Computed properties of Ni7GeAs2 (I4/mmm)

The starting structure is a calculated one from the Alexandria database (agm005868627).

Method
We optimised the atoms and lattice with plane-wave r2SCAN in VASP, keeping the symmetry. For comparison we relaxed it with the machine-learned potential MACE-MPA-0 and MS-B86bl (VASP).

Computing times, on virtual CPUs of a shared Intel Xeon server
Method | k-points | One run
r2SCAN (VASP) | 9×9×9 | not given
MS-B86bl (VASP) | 9×9×9 | not given
SCAN (VASP) | 9×9×9 | not given
MACE-MPA-0 | n/a | under 1 s on 1 CPU
PBEsol+DMFT (w2dynamics) | 10×10×10 | 13 min on 16 CPUs
One run is the wall time to compute the 10-atom cell from scratch, at fixed geometry with those k-points, plus any analysis of its bands, orbitals and charges, which differs between methods. DMFT's k-points and times are for primitive cells, which can have fewer atoms, and one run covers its bands and all the iterations of its loop.

The properties listed below are for a state with no moment on Ni. Optical values are for the mean permittivity over polarisations, from direct transitions, broadened by 0.1 eV or more, and lack excitons, local fields and phonons. They have a k-mesh of their own (12×12×12), which can leave them a few per cent off. Free electrons have Gaussian fillings of 0.2 eV here, and an assumed damping of 0.1 eV. In tests on known metals, the reflectance of orange or red light was typically 5 points off, but up to 30 in coloured ones such as copper and gold. In tests on known crystals, the index and extinction at 193 nm were typically 0.1 off, and at times 0.6. MS-B86bl is a meta-GGA “made simple”, meant for molecules on metals. The density of states is a broadened average over interpolated bands, and can be 20% or more from the value at the Fermi level itself.

Structure
The crystal is tetragonal (I4/mmm). Its primitive cell in POSCAR format:
Ni7GeAs2
1.0
0 -3.6137 0
-3.6137 0 0
1.8068 -1.8068 -9.4433
Ni Ge As
7 1 2
Direct
0 0 0
0.75 0.75 0.5
0.25 0.25 0.5
0.5909 0.9091 0.8181
0.4091 0.0909 0.1819
0.0909 0.4091 0.8181
0.9091 0.5909 0.1819
0.5 0.5 0
0.1698 0.8302 0.6604
0.8302 0.1698 0.3396

Stability
At 0 K, MACE-MPA-0 finds a vibration that is very soft or unstable.

Properties
Property | Method and value
Formation energy (eV/atom) | r2SCAN gives −0.247, MACE-MPA-0 gives −0.246, MS-B86bl gives −0.271
Volume per atom (Å³) | r2SCAN gives 12.33, MACE-MPA-0 gives 12.78, MS-B86bl gives 12.29
Reflectance at 589 nm (%) | r2SCAN gives 63.2
Refractive index at 589 nm | r2SCAN gives 2.21
Extinction coefficient at 193 nm | r2SCAN gives 1.84
Bulk modulus (GPa) | MACE-MPA-0 gives 168
Density of states at E_F (states/eV per atom) | r2SCAN gives 0.44, MS-B86bl gives 0.36

It has no band gap in r2SCAN, and the states at the Fermi level are mainly Ni d. Dynamical mean-field theory (PBEsol+DMFT in w2dynamics; U = 8.5 eV and J = 0.93 eV on Ni d; a static U of 2 eV on As p) describes the paramagnet at 600 K. Such results depend on U and J, and some true Mott insulators stay metals. The paramagnet is a Fermi liquid. It has a mass enhancement of 1.4 and no large unscreened d moment.